Relaxed structures: TaNbV4

In TaNbV4, every Ta atom was replaced by Ti, Zr or Mo. Each began in the structure of TaNbV4, and the atoms and the lattice relaxed within its symmetry.

TaNbV4 (F-43m), relaxed in WC (Quantum ESPRESSO):
{"group": "F-43m", "cell": {"a": 7.068}, "sites": [["Nb", "4c", 0.25, 0.25, 0.25], ["Ta", "4a", 0, 0, 0], ["V", "16e", 0.1251, 0.1251, 0.6251]]}

TaNbV4 (F-43m), relaxed in vdW-DF3-opt2 (Quantum ESPRESSO):
{"group": "F-43m", "cell": {"a": 7.085}, "sites": [["Nb", "4c", 0.25, 0.25, 0.25], ["Ta", "4a", 0, 0, 0], ["V", "16e", 0.1251, 0.1251, 0.6251]]}

TiNbV4 (F-43m), relaxed in WC (Quantum ESPRESSO):
{"group": "F-43m", "cell": {"a": 7.044}, "sites": [["Nb", "4c", 0.25, 0.25, 0.25], ["Ti", "4a", 0, 0, 0], ["V", "16e", 0.1252, 0.1252, 0.6252]]}

TiNbV4 (F-43m), relaxed in vdW-DF3-opt2 (Quantum ESPRESSO):
{"group": "F-43m", "cell": {"a": 7.061}, "sites": [["Nb", "4c", 0.25, 0.25, 0.25], ["Ti", "4a", 0, 0, 0], ["V", "16e", 0.1252, 0.1252, 0.6252]]}

ZrNbV4 (F-43m), relaxed in WC (Quantum ESPRESSO):
{"group": "F-43m", "cell": {"a": 7.171}, "sites": [["Nb", "4c", 0.25, 0.25, 0.25], ["V", "16e", 0.125, 0.125, 0.625], ["Zr", "4a", 0, 0, 0]]}

ZrNbV4 (F-43m), relaxed in vdW-DF3-opt2 (Quantum ESPRESSO):
{"group": "F-43m", "cell": {"a": 7.188}, "sites": [["Nb", "4c", 0.25, 0.25, 0.25], ["V", "16e", 0.1251, 0.1251, 0.6251], ["Zr", "4a", 0, 0, 0]]}

MoNbV4 (F-43m), relaxed in r2SCAN (our DFT code):
{"group": "F-43m", "cell": {"a": 7.053}, "sites": [["Mo", "4a", 0, 0, 0], ["Nb", "4c", 0.25, 0.25, 0.25], ["V", "16e", 0.125, 0.125, 0.625]]}

MoNbV4 (F-43m), relaxed in WC (Quantum ESPRESSO):
{"group": "F-43m", "cell": {"a": 7.008}, "sites": [["Mo", "4a", 0, 0, 0], ["Nb", "4c", 0.25, 0.25, 0.25], ["V", "16e", 0.1251, 0.1251, 0.6251]]}

MoNbV4 (F-43m), relaxed in vdW-DF3-opt2 (Quantum ESPRESSO):
{"group": "F-43m", "cell": {"a": 7.028}, "sites": [["Mo", "4a", 0, 0, 0], ["Nb", "4c", 0.25, 0.25, 0.25], ["V", "16e", 0.1251, 0.1251, 0.6251]]}

ZrNbV4 (F-43m), held on the lattice of TaNbV4, relaxed in r2SCAN (our DFT code):
{"group": "F-43m", "cell": {"a": 7.113}, "sites": [["Nb", "4c", 0.25, 0.25, 0.25], ["V", "16e", 0.1252, 0.1252, 0.6252], ["Zr", "4a", 0, 0, 0]]}

ZrNbV4 (F-43m), held on the lattice of TaNbV4, relaxed in PBEsol (our DFT code):
{"group": "F-43m", "cell": {"a": 7.06}, "sites": [["Nb", "4c", 0.25, 0.25, 0.25], ["V", "16e", 0.1251, 0.1251, 0.6251], ["Zr", "4a", 0, 0, 0]]}

ZrNbV4 (F-43m), held on the lattice of TaNbV4, relaxed in WC (Quantum ESPRESSO):
{"group": "F-43m", "cell": {"a": 7.068}, "sites": [["Nb", "4c", 0.25, 0.25, 0.25], ["V", "16e", 0.125, 0.125, 0.625], ["Zr", "4a", 0, 0, 0]]}

ZrNbV4 (F-43m), held on the lattice of TaNbV4, relaxed in vdW-DF3-opt2 (Quantum ESPRESSO):
{"group": "F-43m", "cell": {"a": 7.085}, "sites": [["Nb", "4c", 0.25, 0.25, 0.25], ["V", "16e", 0.1251, 0.1251, 0.6251], ["Zr", "4a", 0, 0, 0]]}
